Monoclinic CoNiAl5 from first principles

The starting structure is that of Al (Fm-3m), with 1/7 of the Al replaced by Co and 1/7 of the Al replaced by Ni in one ordered arrangement.

We optimised the atoms and lattice with plane-wave PBEsol in GPAW, keeping the symmetry. For comparison we relaxed it with the machine-learned potential MACE-MPA-0.

Computing times, on virtual CPUs of a shared server
Method | k-points | One run
PBEsol (GPAW) | 15×15×5 | 3 min on 8 CPUs
r2SCAN (VASP) | 15×15×5 | not given
MACE-MPA-0 | n/a | under 1 s on 1 CPU
One run is the wall time to compute the 7-atom cell from scratch, at fixed geometry with those k-points, plus any analysis of its bands, orbitals and charges, which differs between methods.

The density of states is a broadened average over interpolated bands, and can be 20% or more from the value at the Fermi level itself. The properties listed below are for a state with no moment on Co or Ni.

The crystal is monoclinic, Cm (No. 8), with a = 8.706 Å, b = 2.779 Å, c = 7.907 Å, β = 92.6°. Its sites are Al 2a (0.418, 0, 0.733), 2a (0.884, 0, 0.411), 2a (0.290, 0, 0.142), 2a (0.686, 0, 0.881), 2a (0.153, 0, 0.555); Co 2a (0.977, 0, 0.990); Ni 2a (0.592, 0, 0.288).

At 0 K, MACE-MPA-0 finds it unstable, with imaginary vibration in a supercell of 56 atoms (down to 68i cm⁻¹).

Formation energy (eV/atom): PBEsol gives −0.211, MACE-MPA-0 gives −0.234
Volume per atom (Å³): PBEsol gives 13.65, MACE-MPA-0 gives 13.82
Bulk modulus (GPa): MACE-MPA-0 gives 114
Density of states at E_F (states/eV per atom): PBEsol gives 0.52

It has no band gap in PBEsol, and the states at the Fermi level are mainly Co d and Ni d. The force field EAM has no result, as it relaxes the parent to another structure.